Relaxed structures: GeC

In GeC, a fraction x of the Ge atoms was replaced by Sn. Every composition used one cell of 8 atoms with 4 of these sites, and the atoms and the lattice relaxed.

GeC (P2/m), relaxed in r2SCAN (VASP):
{"group": "P2/m", "cell": {"a": 3.999, "b": 3.273, "c": 5.336, "beta": 111.94}, "sites": [["C", "2m", 0.0684, 0, 0.1363], ["Ge", "2n", 0.178, 0.5, 0.3556]]}

GeC (started in P2/m), relaxed in PBEsol (GPAW) (doubtful: it relaxed to a cell whose proportions differ from the given one's by over 8%):
{"group": "Cmmm", "cell": {"a": 4.006, "b": 9.928, "c": 3.279}, "sites": [["C", "4i", 0, 0.068, 0], ["Ge", "4j", 0, 0.1779, 0.5]]}

GeC (P2/m), relaxed in vdW-DF3-opt1 (Quantum ESPRESSO):
{"group": "P2/m", "cell": {"a": 3.952, "b": 3.261, "c": 5.322, "beta": 111.77}, "sites": [["C", "2m", 0.0687, 0, 0.1371], ["Ge", "2n", 0.178, 0.5, 0.3557]]}

SnGe3C4 (Cm), relaxed in r2SCAN (VASP):
{"group": "Cm", "cell": {"a": 8.359, "b": 6.713, "c": 5.488, "beta": 112.71}, "sites": [["C", "4b", 0.2185, 0.2393, 0.8716], ["C", "4b", 0.2839, 0.2457, 0.1376], ["Ge", "2a", 0.1599, 0, 0.6517], ["Ge", "2a", 0.3267, 0, 0.3571], ["Ge", "2a", 0.3475, 0.5, 0.3434], ["Sn", "2a", 0.1612, 0.5, 0.6293]]}

SnGe3C4 (Cm), relaxed in PBEsol (GPAW) (doubtful: it relaxed to a cell whose proportions differ from the given one's by over 8%):
{"group": "Cm", "cell": {"a": 8.346, "b": 6.707, "c": 5.49, "beta": 112.62}, "sites": [["C", "4b", 0.2184, 0.2403, 0.8714], ["C", "4b", 0.284, 0.2461, 0.1375], ["Ge", "2a", 0.1596, 0, 0.651], ["Ge", "2a", 0.3272, 0, 0.3573], ["Ge", "2a", 0.3474, 0.5, 0.344], ["Sn", "2a", 0.1612, 0.5, 0.6298]]}

SnGeC2 (Amm2), relaxed in r2SCAN (VASP):
{"group": "Amm2", "cell": {"a": 3.439, "b": 4.337, "c": 10.417}, "sites": [["C", "2a", 0, 0, 0.0596], ["C", "2a", 0, 0, 0.9306], ["Ge", "2b", 0.5, 0, 0.8282], ["Sn", "2b", 0.5, 0, 0.1816]]}

SnGeC2 (started in Amm2), relaxed in PBEsol (GPAW) (doubtful: it relaxed to a cell whose proportions differ from the given one's by over 8%):
{"group": "Pm", "cell": {"a": 4.322, "b": 3.429, "c": 5.631, "beta": 112.56}, "sites": [["C", "1a", 0.0601, 0, 0.12], ["C", "1a", 0.9306, 0, 0.8612], ["Ge", "1b", 0.8278, 0.5, 0.6557], ["Sn", "1b", 0.1815, 0.5, 0.363]]}

SnGeC2 (started in Amm2), relaxed in vdW-DF3-opt1 (Quantum ESPRESSO):
{"group": "Pm", "cell": {"a": 4.285, "b": 3.427, "c": 5.626, "beta": 112.37}, "sites": [["C", "1a", 0.0598, 0, 0.1194], ["C", "1a", 0.93, 0, 0.8601], ["Ge", "1b", 0.8283, 0.5, 0.6568], ["Sn", "1b", 0.1819, 0.5, 0.3637]]}

Sn3GeC4 (Cm), relaxed in r2SCAN (VASP):
{"group": "Cm", "cell": {"a": 9.04, "b": 7.055, "c": 5.765, "beta": 113.29}, "sites": [["C", "4b", 0.2199, 0.2545, 0.8784], ["C", "4b", 0.2825, 0.2609, 0.1319], ["Ge", "2a", 0.3369, 0.5, 0.3351], ["Sn", "2a", 0.1499, 0, 0.6497], ["Sn", "2a", 0.1718, 0.5, 0.6347], ["Sn", "2a", 0.3364, 0, 0.3599]]}

Sn3GeC4 (Cm), relaxed in PBEsol (GPAW) (doubtful: it relaxed to a cell whose proportions differ from the given one's by over 8%):
{"group": "Cm", "cell": {"a": 8.989, "b": 7.019, "c": 5.747, "beta": 113.16}, "sites": [["C", "4b", 0.2196, 0.2542, 0.8776], ["C", "4b", 0.2828, 0.26, 0.1321], ["Ge", "2a", 0.3373, 0.5, 0.3364], ["Sn", "2a", 0.1499, 0, 0.6492], ["Sn", "2a", 0.1715, 0.5, 0.6349], ["Sn", "2a", 0.3366, 0, 0.3599]]}

SnC (P2/m), relaxed in r2SCAN (VASP):
{"group": "P2/m", "cell": {"a": 4.688, "b": 3.618, "c": 5.902, "beta": 113.39}, "sites": [["C", "2m", 0.0619, 0, 0.1238], ["Sn", "2n", 0.1757, 0.5, 0.3514]]}

SnC (started in P2/m), relaxed in PBEsol (GPAW) (doubtful: it relaxed to a cell whose proportions differ from the given one's by over 8%):
{"group": "Cmmm", "cell": {"a": 4.656, "b": 10.794, "c": 3.593}, "sites": [["C", "4i", 0, 0.0622, 0], ["Sn", "4j", 0, 0.1759, 0.5]]}
